Relaxed structures: LiNO3

A uniaxial stress strained LiNO3 along [11-20]. Positive strain is tensile. The atoms and the rest of the lattice relaxed, so that the only stress is the imposed one.

LiNO3 (R-3c), relaxed in PBEsol+D3(BJ) (SIESTA):
{"group": "R-3c", "cell": {"a": 4.665, "c": 14.677}, "sites": [["Li", "6b", 0, 0, 0], ["N", "6a", 0, 0, 0.25], ["O", "18e", 0, 0.2728, 0.25]]}

LiNO3 (R-3c), -0.5% uniaxial strain along [11-20], relaxed in PBEsol (VASP):
{"group": "C2/c", "cell": {"a": 8.132, "b": 4.665, "c": 5.656, "beta": 118.56}, "sites": [["Li", "4d", 0.25, 0.25, 0.5], ["N", "4e", 0, 0.2501, 0.75], ["O", "4e", 0, 0.0201, 0.25], ["O", "8f", 0.1344, 0.385, 0.7503]]}

LiNO3 (R-3c), -0.5% uniaxial strain along [11-20], relaxed in PBEsol+D3(BJ) (SIESTA):
{"group": "C2/c", "cell": {"a": 8.09, "b": 4.642, "c": 5.588, "beta": 118.75}, "sites": [["Li", "4d", 0.25, 0.25, 0.5], ["N", "4e", 0, 0.2503, 0.75], ["O", "4e", 0, 0.4756, 0.25], ["O", "8f", 0.1363, 0.1134, 0.7502]]}

LiNO3 (R-3c), +0.5% uniaxial strain along [11-20], relaxed in PBEsol (VASP):
{"group": "C2/c", "cell": {"a": 8.11, "b": 4.712, "c": 5.651, "beta": 118.65}, "sites": [["Li", "4d", 0.25, 0.25, 0.5], ["N", "4e", 0, 0.2499, 0.75], ["O", "4e", 0, 0.0176, 0.25], ["O", "8f", 0.1344, 0.3838, 0.7497]]}

LiNO3 (R-3c), +0.5% uniaxial strain along [11-20], relaxed in PBEsol+D3(BJ) (SIESTA):
{"group": "C2/c", "cell": {"a": 8.072, "b": 4.688, "c": 5.582, "beta": 118.91}, "sites": [["Li", "4d", 0.25, 0.25, 0.5], ["N", "4e", 0, 0.2503, 0.75], ["O", "4e", 0, 0.0212, 0.25], ["O", "8f", 0.1365, 0.3862, 0.7499]]}

LiNO3 (R-3c), +1% uniaxial strain along [11-20], relaxed in PBEsol (VASP):
{"group": "C2/c", "cell": {"a": 8.099, "b": 4.735, "c": 5.648, "beta": 118.69}, "sites": [["Li", "4d", 0.25, 0.25, 0.5], ["N", "4e", 0, 0.2498, 0.75], ["O", "4e", 0, 0.0164, 0.25], ["O", "8f", 0.1345, 0.3831, 0.7493]]}

LiNO3 (R-3c), +1% uniaxial strain along [11-20], relaxed in PBEsol+D3(BJ) (SIESTA):
{"group": "C2/c", "cell": {"a": 8.061, "b": 4.712, "c": 5.581, "beta": 118.96}, "sites": [["Li", "4d", 0.25, 0.25, 0.5], ["N", "4e", 0, 0.2503, 0.75], ["O", "4e", 0, 0.0199, 0.25], ["O", "8f", 0.1365, 0.3856, 0.7496]]}

LiNO3 (R-3c), +1% uniaxial strain along [11-20], other dimensions held, relaxed in PBEsol (VASP):
{"group": "C2/c", "cell": {"a": 8.12, "b": 4.735, "c": 5.653, "beta": 118.61}, "sites": [["Li", "4d", 0.25, 0.25, 0.5], ["N", "4e", 0, 0.2498, 0.75], ["O", "4e", 0, 0.0164, 0.25], ["O", "8f", 0.1342, 0.3831, 0.7494]]}

LiNO3 (R-3c), +1% uniaxial strain along [11-20], other dimensions held, relaxed in PBEsol+D3(BJ) (SIESTA):
{"group": "C2/c", "cell": {"a": 8.08, "b": 4.712, "c": 5.585, "beta": 118.83}, "sites": [["Li", "4d", 0.25, 0.25, 0.5], ["N", "4e", 0, 0.2503, 0.75], ["O", "4e", 0, 0.0199, 0.25], ["O", "8f", 0.1363, 0.3857, 0.7497]]}
